Relaxed structures: C5H12Cl2N2Pd

Hydrostatic pressure was applied to C5H12Cl2N2Pd. The atoms and the lattice relaxed at each pressure.

C5H12Cl2N2Pd (P212121), relaxed in r2SCAN+rVV10 (our DFT code) (doubtful: two programs disagree under rVV10):
{"group": "P2_12_12_1", "cell": {"a": 7.123, "b": 10.203, "c": 11.652}, "sites": [["C", "4a", 0.0476, 0.3475, 0.2997], ["C", "4a", 0.0819, 0.5217, 0.8681], ["C", "4a", 0.0886, 0.1746, 0.1723], ["C", "4a", 0.1877, 0.2951, 0.1198], ["C", "4a", 0.2014, 0.3936, 0.2197], ["Cl", "4a", 0.1739, 0.3036, 0.5928], ["Cl", "4a", 0.185, 0.0265, 0.9132], ["H", "4a", 0.0038, 0.6521, 0.1566], ["H", "4a", 0.0109, 0.6221, 0.724], ["H", "4a", 0.052, 0.0413, 0.5901], ["H", "4a", 0.0543, 0.3843, 0.3873], ["H", "4a", 0.0574, 0.6685, 0.357], ["H", "4a", 0.0768, 0.4263, 0.8247], ["H", "4a", 0.0918, 0.8656, 0.2364], ["H", "4a", 0.1039, 0.337, 0.0507], ["H", "4a", 0.1583, 0.082, 0.155], ["H", "4a", 0.174, 0.7287, 0.5852], ["H", "4a", 0.1918, 0.4952, 0.1914], ["H", "4a", 0.192, 0.5221, 0.9329], ["N", "4a", 0.0907, 0.2051, 0.297], ["N", "4a", 0.1183, 0.6254, 0.7827], ["Pd", "4a", 0.1377, 0.8108, 0.8523]]}

C5H12Cl2N2Pd (P212121), relaxed in rVV10 (VASP) (doubtful: two programs disagree under rVV10):
{"group": "P2_12_12_1", "cell": {"a": 7.06, "b": 10.244, "c": 11.733}, "sites": [["C", "4a", 0.0434, 0.3494, 0.2966], ["C", "4a", 0.0765, 0.5222, 0.8664], ["C", "4a", 0.0822, 0.1782, 0.1656], ["C", "4a", 0.1853, 0.2993, 0.1157], ["C", "4a", 0.2008, 0.3956, 0.2174], ["Cl", "4a", 0.1748, 0.307, 0.5866], ["Cl", "4a", 0.1936, 0.0308, 0.9131], ["H", "4a", 0.0068, 0.623, 0.7216], ["H", "4a", 0.0159, 0.6533, 0.164], ["H", "4a", 0.0515, 0.384, 0.3847], ["H", "4a", 0.0597, 0.0428, 0.5927], ["H", "4a", 0.0656, 0.6736, 0.3643], ["H", "4a", 0.0708, 0.4262, 0.8239], ["H", "4a", 0.0975, 0.8702, 0.239], ["H", "4a", 0.1007, 0.3439, 0.0478], ["H", "4a", 0.1518, 0.0855, 0.1468], ["H", "4a", 0.175, 0.7247, 0.5804], ["H", "4a", 0.1871, 0.5228, 0.9319], ["H", "4a", 0.1931, 0.4978, 0.1904], ["N", "4a", 0.0831, 0.2057, 0.2911], ["N", "4a", 0.1159, 0.6255, 0.7804], ["Pd", "4a", 0.1399, 0.8139, 0.8507]]}

C5H12Cl2N2Pd (P212121), at 1.5 GPa, relaxed in r2SCAN+rVV10 (our DFT code):
{"group": "P2_12_12_1", "cell": {"a": 6.97, "b": 9.783, "c": 11.501}, "sites": [["C", "4a", 0.0429, 0.3487, 0.2954], ["C", "4a", 0.0882, 0.5088, 0.8695], ["C", "4a", 0.095, 0.1664, 0.1703], ["C", "4a", 0.1963, 0.2916, 0.117], ["C", "4a", 0.2027, 0.3967, 0.2164], ["Cl", "4a", 0.1789, 0.2961, 0.5833], ["Cl", "4a", 0.1832, 0.0358, 0.917], ["H", "4a", 0.0035, 0.6154, 0.7266], ["H", "4a", 0.0064, 0.646, 0.1571], ["H", "4a", 0.0444, 0.3889, 0.3835], ["H", "4a", 0.0445, 0.0272, 0.583], ["H", "4a", 0.0523, 0.6578, 0.3623], ["H", "4a", 0.0801, 0.4102, 0.8242], ["H", "4a", 0.0979, 0.8649, 0.2441], ["H", "4a", 0.1129, 0.3322, 0.0448], ["H", "4a", 0.1603, 0.7321, 0.5848], ["H", "4a", 0.1693, 0.0705, 0.1559], ["H", "4a", 0.1931, 0.5016, 0.1855], ["H", "4a", 0.2067, 0.5085, 0.9311], ["N", "4a", 0.0902, 0.201, 0.2957], ["N", "4a", 0.1163, 0.619, 0.7841], ["Pd", "4a", 0.1351, 0.8109, 0.8558]]}

C5H12Cl2N2Pd (P212121), at 1.5 GPa, relaxed in rVV10 (our DFT code):
{"group": "P2_12_12_1", "cell": {"a": 6.871, "b": 9.929, "c": 11.733}, "sites": [["C", "4a", 0.0396, 0.3506, 0.2925], ["C", "4a", 0.0749, 0.5145, 0.8658], ["C", "4a", 0.086, 0.1722, 0.1644], ["C", "4a", 0.1925, 0.2965, 0.1146], ["C", "4a", 0.2041, 0.397, 0.2153], ["Cl", "4a", 0.1797, 0.3044, 0.5768], ["Cl", "4a", 0.194, 0.0389, 0.917], ["H", "4a", 0.0036, 0.1224, 0.7759], ["H", "4a", 0.0228, 0.6498, 0.1661], ["H", "4a", 0.0445, 0.3875, 0.3803], ["H", "4a", 0.0593, 0.0367, 0.5874], ["H", "4a", 0.0602, 0.4174, 0.8206], ["H", "4a", 0.0642, 0.6658, 0.368], ["H", "4a", 0.1037, 0.8711, 0.2454], ["H", "4a", 0.1071, 0.3413, 0.0455], ["H", "4a", 0.1597, 0.0769, 0.1482], ["H", "4a", 0.1629, 0.7279, 0.5808], ["H", "4a", 0.1953, 0.5102, 0.9267], ["H", "4a", 0.1979, 0.5018, 0.1866], ["N", "4a", 0.0809, 0.2026, 0.2893], ["N", "4a", 0.1108, 0.6233, 0.7815], ["Pd", "4a", 0.1384, 0.8156, 0.8539]]}

C5H12Cl2N2Pd (P212121), at 3 GPa, relaxed in r2SCAN+rVV10 (our DFT code):
{"group": "P2_12_12_1", "cell": {"a": 6.837, "b": 9.495, "c": 11.497}, "sites": [["C", "4a", 0.0418, 0.3491, 0.2938], ["C", "4a", 0.0879, 0.5021, 0.8713], ["C", "4a", 0.0997, 0.1624, 0.1688], ["C", "4a", 0.2024, 0.2919, 0.1168], ["C", "4a", 0.2063, 0.3994, 0.2166], ["Cl", "4a", 0.1834, 0.0448, 0.9182], ["Cl", "4a", 0.1842, 0.2937, 0.5768], ["H", "4a", 0.005, 0.1127, 0.7702], ["H", "4a", 0.0075, 0.6404, 0.1592], ["H", "4a", 0.0409, 0.3899, 0.3821], ["H", "4a", 0.0437, 0.0207, 0.5776], ["H", "4a", 0.0493, 0.6527, 0.3653], ["H", "4a", 0.0767, 0.4011, 0.8254], ["H", "4a", 0.1006, 0.865, 0.247], ["H", "4a", 0.1176, 0.3337, 0.0446], ["H", "4a", 0.1509, 0.7312, 0.5849], ["H", "4a", 0.1769, 0.0642, 0.1549], ["H", "4a", 0.1975, 0.5073, 0.1857], ["H", "4a", 0.2128, 0.5011, 0.9298], ["N", "4a", 0.091, 0.1974, 0.2941], ["N", "4a", 0.1116, 0.6162, 0.7862], ["Pd", "4a", 0.1317, 0.8133, 0.8575]]}

C5H12Cl2N2Pd (P212121), at 3 GPa, relaxed in rVV10 (our DFT code):
{"group": "P2_12_12_1", "cell": {"a": 6.744, "b": 9.685, "c": 11.673}, "sites": [["C", "4a", 0.037, 0.3521, 0.291], ["C", "4a", 0.0754, 0.5083, 0.8667], ["C", "4a", 0.087, 0.1693, 0.1631], ["C", "4a", 0.1962, 0.2963, 0.1134], ["C", "4a", 0.2055, 0.3996, 0.2142], ["Cl", "4a", 0.1837, 0.3018, 0.5716], ["Cl", "4a", 0.1937, 0.0449, 0.9188], ["H", "4a", 0.01, 0.1196, 0.7746], ["H", "4a", 0.0256, 0.6469, 0.1668], ["H", "4a", 0.0408, 0.39, 0.3791], ["H", "4a", 0.0597, 0.0299, 0.5845], ["H", "4a", 0.0604, 0.4089, 0.8211], ["H", "4a", 0.0653, 0.6628, 0.3705], ["H", "4a", 0.1084, 0.8726, 0.2477], ["H", "4a", 0.1106, 0.3416, 0.0432], ["H", "4a", 0.1557, 0.7287, 0.5806], ["H", "4a", 0.1624, 0.0718, 0.1475], ["H", "4a", 0.2002, 0.5043, 0.9265], ["H", "4a", 0.2002, 0.5066, 0.1849], ["N", "4a", 0.0798, 0.2008, 0.2882], ["N", "4a", 0.1079, 0.6204, 0.7823], ["Pd", "4a", 0.1364, 0.8165, 0.8552]]}

C5H12Cl2N2Pd (P212121), at 4.5 GPa, relaxed in r2SCAN+rVV10 (our DFT code) (doubtful: two programs disagree under rVV10):
{"group": "P2_12_12_1", "cell": {"a": 6.757, "b": 9.238, "c": 11.505}, "sites": [["C", "4a", 0.0415, 0.3495, 0.2944], ["C", "4a", 0.0878, 0.4966, 0.8736], ["C", "4a", 0.1038, 0.1599, 0.1681], ["C", "4a", 0.2041, 0.2948, 0.1174], ["C", "4a", 0.208, 0.4029, 0.2183], ["Cl", "4a", 0.1842, 0.053, 0.9185], ["Cl", "4a", 0.1881, 0.2918, 0.5732], ["H", "4a", 0.0057, 0.6344, 0.1603], ["H", "4a", 0.0099, 0.1091, 0.768], ["H", "4a", 0.0392, 0.3899, 0.383], ["H", "4a", 0.0453, 0.0142, 0.575], ["H", "4a", 0.0461, 0.6481, 0.3667], ["H", "4a", 0.0792, 0.392, 0.8285], ["H", "4a", 0.1023, 0.8654, 0.2468], ["H", "4a", 0.1147, 0.3385, 0.0472], ["H", "4a", 0.1482, 0.7263, 0.5835], ["H", "4a", 0.1851, 0.0605, 0.1538], ["H", "4a", 0.1998, 0.5142, 0.1888], ["H", "4a", 0.2144, 0.498, 0.9318], ["N", "4a", 0.093, 0.1941, 0.2934], ["N", "4a", 0.1084, 0.6133, 0.788], ["Pd", "4a", 0.1286, 0.8157, 0.8584]]}

C5H12Cl2N2Pd (P212121), at 4.5 GPa, relaxed in rVV10 (our DFT code) (doubtful: two programs disagree under rVV10):
{"group": "P2_12_12_1", "cell": {"a": 6.635, "b": 9.482, "c": 11.667}, "sites": [["C", "4a", 0.0363, 0.3526, 0.2908], ["C", "4a", 0.0738, 0.5042, 0.8682], ["C", "4a", 0.0892, 0.1672, 0.1622], ["C", "4a", 0.2003, 0.2971, 0.1136], ["C", "4a", 0.2086, 0.4016, 0.2149], ["Cl", "4a", 0.1878, 0.3005, 0.5675], ["Cl", "4a", 0.1938, 0.0511, 0.9196], ["H", "4a", 0.0173, 0.1183, 0.7723], ["H", "4a", 0.0269, 0.6433, 0.1678], ["H", "4a", 0.039, 0.3905, 0.379], ["H", "4a", 0.0558, 0.403, 0.8223], ["H", "4a", 0.0606, 0.0261, 0.5805], ["H", "4a", 0.0649, 0.6605, 0.3723], ["H", "4a", 0.1108, 0.8734, 0.2485], ["H", "4a", 0.1136, 0.3438, 0.0436], ["H", "4a", 0.1489, 0.7277, 0.581], ["H", "4a", 0.1665, 0.068, 0.1467], ["H", "4a", 0.2036, 0.4994, 0.9257], ["H", "4a", 0.2046, 0.5108, 0.1857], ["N", "4a", 0.0801, 0.1984, 0.2874], ["N", "4a", 0.1034, 0.6189, 0.7839], ["Pd", "4a", 0.1338, 0.8185, 0.8563]]}
